Relaxed structures: CaAgAsO4

One point defect at a time was put into CaAgAsO4: Ca vacancy; Ag-on-As antisite; F interstitial. The perfect cell has 28 atoms. Its lattice was held, and the atoms relaxed.

CaAgAsO4 (I-4), relaxed in r2SCAN (VASP):
{"group": "I-4", "cell": {"a": 5.648, "c": 7.82}, "sites": [["Ag", "2a", 0, 0, 0], ["As", "2d", 0, 0.5, 0.75], ["Ca", "2b", 0, 0, 0.5], ["O", "8g", 0.1686, 0.6855, 0.6295]]}

A neutral Ag-on-As antisite in CaAgAsO4 (I-4), 28-atom cell, relaxed in r2SCAN (VASP):
{"group": "I-4", "cell": {"a": 7.987, "c": 15.639}, "sites": [["Ag", "2a", 0, 0, 0], ["Ag", "8g", 0.2265, 0.7669, 0.0982], ["As", "2b", 0, 0, 0.5], ["As", "2c", 0, 0.5, 0.25], ["As", "2d", 0, 0.5, 0.75], ["Ca", "8g", 0.2405, 0.7563, 0.8888], ["O", "8g", 0.0004, 0.3266, 0.3151], ["O", "8g", 0.0043, 0.1771, 0.5604], ["O", "8g", 0.0067, 0.6767, 0.8118], ["O", "8g", 0.0081, 0.2474, 0.008]]}

A neutral Ag-on-As antisite in CaAgAsO4 (I-4), 28-atom cell, relaxed in PBEsol (VASP):
{"group": "I-4", "cell": {"a": 7.875, "c": 15.881}, "sites": [["Ag", "2a", 0, 0, 0], ["Ag", "8g", 0.2238, 0.2274, 0.8998], ["As", "2b", 0, 0, 0.5], ["As", "2c", 0, 0.5, 0.25], ["As", "2d", 0, 0.5, 0.75], ["Ca", "8g", 0.2411, 0.2415, 0.1078], ["O", "8g", 0.0003, 0.6763, 0.3155], ["O", "8g", 0.0026, 0.181, 0.56], ["O", "8g", 0.0068, 0.6795, 0.8125], ["O", "8g", 0.0085, 0.7497, 0.0084]]}

A neutral F interstitial in CaAgAsO4 (I-4), 28-atom cell, spin-polarized, relaxed in r2SCAN (VASP):
29
Lattice="5.6477 5.6477 0 -5.6477 5.6477 0 0 5.6477 7.8197" pbc="T T T"
Ca -2.552 3.133 0.743
Ag 0.195 6.414 0.764
O -3.522 7.45 0.945
O 3.655 4.568 0.963
O -1.664 5.315 1.158
O 2.151 6.817 1.491
As -3.054 6.089 1.788
O 1.333 10.58 1.793
As 2.904 5.441 2.195
O 1.679 4.572 3.018
F 3.74 9 2.952
O -1.589 11.69 3.267
O -2.692 6.33 3.468
Ca -0.587 5.024 3.666
Ca 0.408 10.991 3.993
Ag 2.513 7.538 4.222
Ag -3.064 8.443 4.194
O -1.096 9.148 4.505
O 0.602 13.371 4.493
O 0.429 6.823 4.898
As -0.14 8.252 5.62
O 1.204 9.328 5.749
O 4.804 9.779 5.803
As 0.156 14.055 6.017
O -0.89 12.95 6.776
O 1.586 14.437 6.81
O -0.9 7.926 7.092
Ca 2.972 8.822 7.203
Ag 5.537 11.389 7.801

A neutral F interstitial in CaAgAsO4 (I-4), 28-atom cell, spin-polarized, relaxed in PBEsol (VASP):
29
Lattice="5.5682 5.5682 0 -5.5682 5.5682 0 0 5.5682 7.9404" pbc="T T T"
Ag 5.427 5.694 0.046
Ca -2.428 3.017 0.667
O -1.785 5.217 0.928
Ag 0.082 6.194 0.937
O 3.614 4.555 1.032
O -3.549 7.421 0.974
O 2.006 6.759 1.514
As -3.072 6.014 1.759
O 1.177 10.47 1.832
As 2.768 5.384 2.254
F 3.77 8.877 2.835
O 1.555 4.441 3.016
O -2.6 6.209 3.423
O -1.691 11.579 3.394
Ca -0.602 4.901 3.804
Ca 0.362 10.868 4.004
Ag 2.6 7.576 4.341
Ag -2.997 8.321 4.275
O -1.059 9.104 4.656
O 0.592 13.115 4.659
O 0.433 6.685 4.845
As -0.069 8.096 5.648
O 1.377 9.087 5.705
O 4.731 9.641 5.938
As 0.207 13.851 6.187
O 1.668 14.294 6.904
O -0.819 12.79 7.051
O -0.751 7.771 7.178
Ca 2.973 8.716 7.39
